Relaxed structures: Ru6GeSi

In Ru6GeSi, every Ru atom was replaced by Mn, Fe, Co or Rh. Each began in the structure of Ru6GeSi, and the atoms and the lattice relaxed within its symmetry.

Mn6GeSi (P4/mmm), held on the lattice of Ru6GeSi, spin-polarized, relaxed in PBE (Quantum ESPRESSO):
{"group": "P4/mmm", "cell": {"a": 3.835, "c": 7.51}, "sites": [["Ge", "1a", 0, 0, 0], ["Mn", "1c", 0.5, 0.5, 0], ["Mn", "1d", 0.5, 0.5, 0.5], ["Mn", "4i", 0, 0.5, 0.2687], ["Si", "1b", 0, 0, 0.5]]}
